Relaxed structures: GaSe

The crystal structure of GaSe was changed from R-3m to wurtzite or rocksalt. The composition was held, and the atoms and the lattice relaxed within each structure's symmetry.

GaSe (P63/mmc), unstable to distortion according to a learned potential, relaxed in r2SCAN+D3(BJ) (VASP):
{"group": "P6_3/mmc", "cell": {"a": 4.577, "c": 5.337}, "sites": [["Ga", "2d", "1/3", "2/3", 0.75], ["Se", "2c", "1/3", "2/3", 0.25]]}

GaSe (P63/mmc), unstable to distortion according to a learned potential, relaxed in rev-vdW-DF2 (Quantum ESPRESSO):
{"group": "P6_3/mmc", "cell": {"a": 4.633, "c": 5.416}, "sites": [["Ga", "2d", "1/3", "2/3", 0.75], ["Se", "2c", "1/3", "2/3", 0.25]]}

GaSe (P63/mmc), unstable to distortion according to a learned potential, relaxed in LDA (GPAW):
{"group": "P6_3/mmc", "cell": {"a": 4.536, "c": 5.289}, "sites": [["Ga", "2d", "1/3", "2/3", 0.75], ["Se", "2c", "1/3", "2/3", 0.25]]}

GaSe (Fm-3m), relaxed in r2SCAN+D3(BJ) (VASP):
{"group": "Fm-3m", "cell": {"a": 5.436}, "sites": [["Ga", "4a", 0, 0, 0], ["Se", "4b", 0, 0, 0.5]]}
